Tetragonal KCd2InTe4 from first principles

This crystal was derived from KHg2InSe4 (I222) by replacing Hg by Cd, then replacing Se by Te.

Structure relaxed by r2SCAN in our DFT code. Relaxed separately: the hybrid HSE06 (our DFT code), PBEsol (our DFT code) and the machine-learned potential MACE-MPA-0.

Computing times, on virtual CPUs of a shared Intel Xeon server
Method | k-points | One run
r2SCAN (our DFT code) | 5×5×5 | 2.5 min on 1 CPU
r2SCAN (VASP) | 5×5×5 | not given
PBEsol (our DFT code) | 5×5×5 | 74 s on 1 CPU
MS1 (VASP) | 5×5×5 | not given
r2SCAN+D3(BJ)-ATM (our DFT code) | 5×5×5 | 70 s on 1 CPU
HSE06 (our DFT code) | 3×3×3 | 88 s on 2 CPUs
r2SCANh (our DFT code) | 3×3×3 | 2.6 min on 2 CPUs
MACE-MPA-0 | n/a | under 1 s on 1 CPU
One run is the wall time to compute the 8-atom cell from scratch, at fixed geometry with those k-points, plus any analysis of its bands, orbitals and charges, which differs between methods. Semilocal runs correct the energies, forces and stresses of HSE06 (our DFT code) and r2SCANh (our DFT code) for a coarse k-mesh, and a single run's time leaves them out.

Spin-orbit coupling is left out of the properties listed below, though the crystal holds Te. The HSE06 k-mesh is coarse, which can put its gap about 0.05 eV off.

Band gap (eV): r2SCAN gives 1.04, HSE06 gives 1.44, PBEsol gives 0.68
Formation energy (eV/atom): r2SCAN gives −0.630, HSE06 gives −0.633, PBEsol gives −0.425, MACE-MPA-0 gives −0.535
Volume per atom (Å³): r2SCAN gives 39.07, HSE06 gives 39.30, PBEsol gives 38.13, MACE-MPA-0 gives 40.17
Bulk modulus (GPa): MACE-MPA-0 gives 22
Harmonic-mean electron mass (m_e): r2SCAN gives 0.133, PBEsol gives 0.102
Harmonic-mean hole mass (m_e): r2SCAN gives 0.39, PBEsol gives 0.31

In r2SCAN the gap is direct; the valence edge is mainly Te p; the conduction edge is mainly Cd s and Te s.

At 0 K, r2SCAN finds no imaginary vibration at the zone centre, though PBEsol finds almost no stiffness against one strain.

The crystal is tetragonal, I-42m (No. 121), with a = 7.185 Å, c = 12.109 Å. Its sites are K 2a (0, 0, 0); Te 8i (0.220, 0.220, 0.3611); In 2b (0, 0, 1/2); Cd 4d (0, 1/2, 1/4). K has 4 Te at 3.31 Å; Cd has 4 Te at 2.89 Å; In has 4 Te at 2.79 Å.